Relaxed structures: SnSb2Te4

A uniaxial stress strained SnSb2Te4 along [1-100]. Positive strain is tensile. The atoms and the rest of the lattice relaxed, so that the only stress is the imposed one.

SnSb2Te4 (R-3m), relaxed in r2SCAN+rVV10 (VASP):
{"group": "R-3m", "cell": {"a": 4.339, "c": 42.075}, "sites": [["Sb", "6c", 0, 0, 0.4251], ["Sn", "3a", 0, 0, 0], ["Te", "6c", 0, 0, 0.1313], ["Te", "6c", 0, 0, 0.2885]]}

SnSb2Te4 (R-3m), -1.5% uniaxial strain along [1-100], relaxed in r2SCAN+rVV10 (VASP):
{"group": "C2/m", "cell": {"a": 7.404, "b": 4.356, "c": 14.353, "beta": 100.44}, "sites": [["Sb", "4i", 0.0759, 0.5, 0.7251], ["Sn", "2a", 0, 0, 0], ["Te", "4i", 0.1311, 0, 0.3934], ["Te", "4i", 0.2113, 0.5, 0.1342]]}

SnSb2Te4 (R-3m), -1.5% uniaxial strain along [1-100], relaxed in rev-vdW-DF2 (VASP):
{"group": "C2/m", "cell": {"a": 7.453, "b": 4.385, "c": 14.139, "beta": 100.67}, "sites": [["Sb", "4i", 0.0735, 0.5, 0.7199], ["Sn", "2a", 0, 0, 0], ["Te", "4i", 0.1342, 0, 0.402], ["Te", "4i", 0.2125, 0.5, 0.1375]]}

SnSb2Te4 (R-3m), -0.75% uniaxial strain along [1-100], relaxed in r2SCAN+rVV10 (VASP):
{"group": "C2/m", "cell": {"a": 7.46, "b": 4.347, "c": 14.301, "beta": 100.28}, "sites": [["Sb", "4i", 0.0753, 0.5, 0.725], ["Sn", "2a", 0, 0, 0], ["Te", "4i", 0.1312, 0, 0.3936], ["Te", "4i", 0.2114, 0.5, 0.1344]]}

SnSb2Te4 (R-3m), -0.75% uniaxial strain along [1-100], relaxed in rev-vdW-DF2 (VASP):
{"group": "C2/m", "cell": {"a": 7.509, "b": 4.374, "c": 14.091, "beta": 100.48}, "sites": [["Sb", "4i", 0.0733, 0.5, 0.7198], ["Sn", "2a", 0, 0, 0], ["Te", "4i", 0.1342, 0, 0.4021], ["Te", "4i", 0.2126, 0.5, 0.1375]]}

SnSb2Te4 (R-3m), +0.75% uniaxial strain along [1-100], relaxed in r2SCAN+rVV10 (VASP):
{"group": "C2/m", "cell": {"a": 7.573, "b": 4.332, "c": 14.195, "beta": 99.99}, "sites": [["Sb", "4i", 0.0745, 0.5, 0.7246], ["Sn", "2a", 0, 0, 0], ["Te", "4i", 0.1314, 0, 0.394], ["Te", "4i", 0.2115, 0.5, 0.1345]]}

SnSb2Te4 (R-3m), +0.75% uniaxial strain along [1-100], relaxed in rev-vdW-DF2 (VASP):
{"group": "C2/m", "cell": {"a": 7.623, "b": 4.362, "c": 13.986, "beta": 100.22}, "sites": [["Sb", "4i", 0.073, 0.5, 0.7194], ["Sn", "2a", 0, 0, 0], ["Te", "4i", 0.134, 0, 0.4024], ["Te", "4i", 0.2125, 0.5, 0.1377]]}

SnSb2Te4 (R-3m), +1.5% uniaxial strain along [1-100], relaxed in r2SCAN+rVV10 (VASP):
{"group": "C2/m", "cell": {"a": 7.629, "b": 4.325, "c": 14.142, "beta": 99.86}, "sites": [["Sb", "4i", 0.074, 0.5, 0.7244], ["Sn", "2a", 0, 0, 0], ["Te", "4i", 0.1315, 0, 0.3942], ["Te", "4i", 0.2116, 0.5, 0.1346]]}

SnSb2Te4 (R-3m), +1.5% uniaxial strain along [1-100], relaxed in rev-vdW-DF2 (VASP):
{"group": "C2/m", "cell": {"a": 7.68, "b": 4.354, "c": 13.931, "beta": 100.08}, "sites": [["Sb", "4i", 0.0728, 0.5, 0.7192], ["Sn", "2a", 0, 0, 0], ["Te", "4i", 0.134, 0, 0.4027], ["Te", "4i", 0.2126, 0.5, 0.1378]]}

SnSb2Te4 (R-3m), +1.5% uniaxial strain along [1-100], other dimensions held, relaxed in r2SCAN+rVV10 (VASP):
{"group": "C2/m", "cell": {"a": 7.629, "b": 4.34, "c": 14.254, "beta": 100.28}, "sites": [["Sb", "4i", 0.0717, 0.5, 0.7256], ["Sn", "2a", 0, 0, 0], ["Te", "4i", 0.1346, 0, 0.3922], ["Te", "4i", 0.2125, 0.5, 0.134]]}

SnSb2Te4 (R-3m), +1.5% uniaxial strain along [1-100], other dimensions held, relaxed in rev-vdW-DF2 (VASP):
{"group": "C2/m", "cell": {"a": 7.679, "b": 4.368, "c": 14.044, "beta": 100.5}, "sites": [["Sb", "4i", 0.0711, 0.5, 0.7202], ["Sn", "2a", 0, 0, 0], ["Te", "4i", 0.1365, 0, 0.4009], ["Te", "4i", 0.2132, 0.5, 0.1374]]}
